Crystal record: Ba2ZnAsSb (P21/m)

The starting structure is a calculated one from the Alexandria database (agm005002450).

How was it computed?
VASP relaxed the cell in HSE06, with PBE PAW potentials (Zn, As, Sb_GW, Ba_sv_GW), a 520 eV cutoff, Gaussian smearing of 0.02 eV, 25% exact exchange screened at 0.2 1/Å, and energies, forces and stresses corrected to twice the k-points along each axis by r2SCAN's change. A copy was also relaxed with r2SCAN (VASP).

Computing times, on virtual CPUs of a shared AMD EPYC server
Method | k-points | One run
HSE06 (VASP) | 2×4×2 | not given
r2SCAN (VASP) | 3×5×3 | not given
GLLB-SC (GPAW) | 3×5×3 | 5.2 min on 2 CPUs
r2SCANh (VASP) | 2×3×2 | not given
One run is the wall time to compute the 10-atom cell from scratch, at fixed geometry with those k-points, plus any analysis of its bands, orbitals and charges, which differs between methods. Semilocal runs correct the energies, forces and stresses of HSE06 (VASP) for a coarse k-mesh, and a single run's time leaves them out.

Spin-orbit coupling is left out of the properties listed below, though the crystal holds Sb. The HSE06 k-mesh is coarse, which can put its gap about 0.05 eV off.

Where are the atoms?
The crystal is monoclinic (P21/m). Its primitive cell in JSON:
{"lattice_angstrom": [[7.9394, 0.0, 0.01], [0.0, 4.6319, 0.0], [-2.904, 0.0, 9.6299]], "species": ["Zn", "Zn", "As", "As", "Sb", "Sb", "Ba", "Ba", "Ba", "Ba"], "fractional": [[0.5127, 0.75, 0.7369], [0.4873, 0.25, 0.2631], [0.8244, 0.75, 0.8255], [0.1756, 0.25, 0.1745], [0.6765, 0.75, 0.3036], [0.3235, 0.25, 0.6964], [0.1944, 0.75, 0.3987], [0.8056, 0.25, 0.6013], [0.2314, 0.75, 0.9645], [0.7686, 0.25, 0.0355]]}

What does the calculation predict?
Band gap (eV): HSE06 gives 0.97, r2SCAN gives 0.63
Formation energy (eV/atom): HSE06 gives −1.048, r2SCAN gives −1.093
Volume per atom (Å³): HSE06 gives 35.43, r2SCAN gives 35.34

In HSE06 the gap is direct; the valence edge is mainly Sb p and As p. PBEsol in the program VASP disagrees on the band gap, giving 0.21 eV.

What is known of its stability?
At 0 K, the machine-learned potential SevenNet-0 finds no imaginary vibration in a supercell of 40 atoms.